Relaxed structures: V7Rh

In V7Rh, every Rh atom was replaced by Cu or Ag. Each began in the structure of V7Rh, and the atoms and the lattice relaxed within its symmetry.

V7Rh (I4/mmm), relaxed in OFR2 (VASP):
{"group": "I4/mmm", "cell": {"a": 4.189, "c": 11.876}, "sites": [["Rh", "2b", 0, 0, 0.5], ["V", "2a", 0, 0, 0], ["V", "4e", 0, 0, 0.2454], ["V", "8g", 0, 0.5, 0.1267]]}

V7Cu (I4/mmm), relaxed in OFR2 (VASP):
{"group": "I4/mmm", "cell": {"a": 4.159, "c": 11.934}, "sites": [["Cu", "2b", 0, 0, 0.5], ["V", "2a", 0, 0, 0], ["V", "4e", 0, 0, 0.2448], ["V", "8g", 0, 0.5, 0.1271]]}

V7Ag (I4/mmm), relaxed in OFR2 (VASP):
{"group": "I4/mmm", "cell": {"a": 4.221, "c": 12.131}, "sites": [["Ag", "2b", 0, 0, 0.5], ["V", "2a", 0, 0, 0], ["V", "4e", 0, 0, 0.2444], ["V", "8g", 0, 0.5, 0.1326]]}
